Relaxed structures: LaAgF4

One point defect at a time was put into LaAgF4: Ag vacancy; La vacancy; F interstitial. The perfect cell has 24 atoms. Its lattice was held, and the atoms relaxed.

LaAgF4 (R-3m), relaxed in PBEsol (VASP):
{"group": "R-3m", "cell": {"a": 4.142, "c": 19.314}, "sites": [["Ag", "3b", 0, 0, 0.5], ["F", "6c", 0, 0, 0.118], ["F", "6c", 0, 0, 0.3607], ["La", "3a", 0, 0, 0]]}

A neutral Ag vacancy in LaAgF4 (R-3m), 24-atom cell, spin-polarized, relaxed in PBEsol (VASP):
{"group": "R-3m", "cell": {"a": 8.284, "c": 19.314}, "sites": [["Ag", "9e", 0, 0.5, 0], ["F", "6c", 0, 0, 0.1347], ["F", "6c", 0, 0, 0.3843], ["F", "18h", 0.0008, 0.5004, 0.8579], ["F", "18h", 0.0604, 0.5302, 0.382], ["La", "3b", 0, 0, 0.5], ["La", "9d", 0, 0.5, 0.5]]}

A neutral La vacancy in LaAgF4 (R-3m), 24-atom cell, spin-polarized, relaxed in PBEsol (VASP):
23
Lattice="4.1421 2.3914 -6.4378 0 -4.7828 -6.4378 -4.1421 2.3914 -6.4378" pbc="T T T"
F -0.038 -0.653 -16.22
Ag 2.056 -1.193 -16.079
F -1.777 -1.102 -13.832
F 1.855 -1.04 -13.771
F -0.165 2.242 -13.71
La -0.015 -2.389 -12.86
La 2.056 1.198 -12.86
F 0.034 0.051 -12.299
F -0.529 -1.774 -10.636
F 2.29 0.85 -10.534
F -1.593 1.224 -10.508
Ag 2.056 -3.585 -9.641
Ag -0.015 0.002 -9.641
Ag 4.127 0.002 -9.641
F 1.563 -1.219 -8.775
F -2.32 -0.845 -8.749
F 0.499 1.779 -8.647
F -0.064 -0.046 -6.983
La 2.056 -1.193 -6.422
F 0.135 -2.237 -5.573
F -1.885 1.045 -5.512
F 1.747 1.107 -5.45
F 0.008 0.658 -3.063

A neutral F interstitial in LaAgF4 (R-3m), 24-atom cell, spin-polarized, relaxed in PBEsol (VASP):
25
Lattice="4.1421 2.3914 -6.4378 0 -4.7828 -6.4378 -4.1421 2.3914 -6.4378" pbc="T T T"
F 0.114 -0.355 -17.259
F 1.956 -1.14 -13.564
F -0.238 2.534 -13.459
La -0.151 -2.363 -12.918
F -2.209 -1.157 -12.625
F -0.04 0.155 -12.614
F -0.094 -1.737 -10.66
F 2.05 0.561 -10.696
F -2.052 1.362 -10.56
Ag 3.932 -0.316 -9.837
Ag -0.056 0.272 -9.827
Ag -2.02 -3.298 -9.711
Ag -1.973 3.445 -9.679
F 0.108 2.312 -8.859
F -2.519 -1.164 -8.837
F 2.38 -1.813 -8.609
F 0.069 -0.066 -7.436
F -2.211 1.373 -7.319
La -0.139 -4.683 -6.628
La -2.145 -1 -6.552
La 1.952 -1.142 -6.438
F -0.169 -2.269 -6.034
F 1.89 1.283 -5.881
F -1.034 0.591 -5.156
F 0.032 0.736 -2.391
